Relaxed structures: TaS2

In a sheet of TaS2, one Ta atom in 12 was replaced by Fe, Sb or Bi. All runs used one cell of 36 atoms, in which the atoms and the in-plane lattice relaxed.

Fe substituting for Ta in a sheet of TaS2, 1 in 12, relaxed in PBEsol (GPAW) (doubtful):
36
Lattice="-0.0022 11.4972 0 -9.9579 -5.7467 0 0 0 16.1549" pbc="T T F"
S -3.33 3.826 6.424
S -4.965 6.682 6.45
S -6.6 3.839 6.484
S -0.006 3.83 6.549
S -9.936 3.934 6.504
S -6.665 -1.972 6.629
S -3.298 -1.879 6.58
S -4.953 0.946 6.569
S -8.317 0.987 6.625
S -1.511 0.957 6.609
S -1.7 6.771 6.567
S -8.41 6.529 6.654
Ta -8.417 -3.079 8.07
Ta -6.631 0.014 8.07
Ta -3.162 0.113 8.069
Ta -4.947 2.931 8.07
Ta -1.791 2.991 8.052
Ta -8.279 3.067 8.071
Ta -6.473 5.694 8.088
Ta -3.359 5.681 8.07
Ta -0.163 5.725 8.067
Ta -4.92 8.471 8.073
Ta -1.555 8.806 8.07
Fe -0.101 11.324 8.07
S -8.334 -1.008 9.511
S -4.945 -0.96 9.514
S -0.099 1.731 9.485
S -8.375 4.92 9.53
S -1.584 -0.888 9.636
S -6.663 1.933 9.571
S -9.937 1.954 9.559
S -6.639 7.66 9.59
S -3.244 7.663 9.573
S -3.334 1.953 9.655
S -4.98 4.778 9.715
S -1.69 4.791 9.69

Sb substituting for Ta in a sheet of TaS2, 1 in 12, relaxed in PBEsol (GPAW):
36
Lattice="0 11.71 0 -10.1411 -5.855 0 0 0 16.1549" pbc="T T F"
S -6.711 -1.925 6.517
S -8.453 0.919 6.517
S -5.119 1.006 6.517
S -3.431 3.93 6.517
S -1.689 6.774 6.517
S -5.022 6.861 6.517
S -3.377 -1.95 6.576
S -6.764 3.905 6.576
S 0 3.899 6.576
S -8.34 -4.815 6.654
S -1.801 1.04 6.654
S 0 9.631 6.654
Ta -5.071 -2.927 8.077
Ta -8.354 -2.759 8.077
Ta -6.761 0 8.077
Ta -3.575 0 8.077
Sb 0 0 8.077
Ta -8.354 2.759 8.077
Ta -5.071 2.927 8.077
Ta -1.788 3.096 8.077
Ta -6.566 5.855 8.077
Ta -3.38 5.855 8.077
Ta 0 5.855 8.077
Ta -1.788 8.614 8.077
S -1.801 -1.04 9.501
S 0 2.079 9.501
S -8.34 4.815 9.501
S -6.764 -3.905 9.579
S -5.119 -1.006 9.638
S -8.453 -0.919 9.638
S -6.711 1.925 9.638
S -3.377 1.95 9.579
S -5.022 4.849 9.638
S -1.689 4.936 9.638
S -3.431 7.78 9.638
S 0 7.811 9.579

Bi substituting for Ta in a sheet of TaS2, 1 in 12, relaxed in PBEsol (GPAW):
36
Lattice="0 11.7757 0 -10.198 -5.8878 0 0 0 16.1549" pbc="T T F"
S -6.749 -1.926 6.541
S -8.491 0.92 6.541
S -5.155 1.006 6.541
S -3.449 3.962 6.541
S -1.707 6.808 6.541
S -5.043 6.894 6.541
S -8.293 -4.788 6.586
S -3.398 -1.962 6.577
S -1.905 1.1 6.586
S -6.8 3.926 6.577
S 0 3.923 6.577
S 0 9.576 6.586
Ta -5.099 -2.944 8.077
Ta -8.423 -2.814 8.077
Ta -6.799 0 8.077
Ta -3.549 0 8.077
Bi 0 0 8.077
Ta -8.423 2.814 8.077
Ta -5.099 2.944 8.077
Ta -1.775 3.074 8.077
Ta -6.649 5.888 8.077
Ta -3.399 5.888 8.077
Ta 0 5.888 8.077
Ta -1.775 8.702 8.077
S -6.8 -3.926 9.578
S -1.905 -1.1 9.569
S -5.155 -1.006 9.614
S -8.491 -0.92 9.614
S -6.749 1.926 9.614
S -3.398 1.962 9.578
S 0 2.199 9.569
S -8.293 4.788 9.569
S -5.043 4.882 9.614
S -1.707 4.967 9.614
S -3.449 7.814 9.614
S 0 7.852 9.578
